Relaxed structures: TiPtSi

The crystal structure of TiPtSi was changed from Pnma to F-43m, P63mc or P-62m. The composition was held, and the atoms and the lattice relaxed within each structure's symmetry.

TiPtSi (Pnma), relaxed in LDA (GPAW):
{"group": "Pnma", "cell": {"a": 6.258, "b": 3.755, "c": 7.285}, "sites": [["Pt", "4c", 0.1483, 0.25, 0.436], ["Si", "4c", 0.2438, 0.75, 0.6245], ["Ti", "4c", 0.0284, 0.25, 0.825]]}

TiPtSi (P63mc), relaxed in LDA (GPAW):
{"group": "P6_3mc", "cell": {"a": 4.095, "c": 6.086}, "sites": [["Pt", "2b", "1/3", "2/3", 0.1831], ["Si", "2b", "1/3", "2/3", 0.7744], ["Ti", "2a", 0, 0, 0.4998]]}

TiPtSi (P-62m), relaxed in LDA (GPAW):
{"group": "P-62m", "cell": {"a": 6.325, "c": 3.721}, "sites": [["Pt", "3g", 0, 0.7409, 0.5], ["Si", "1a", 0, 0, 0], ["Si", "2d", "1/3", "2/3", 0.5], ["Ti", "3f", 0, 0.4145, 0]]}
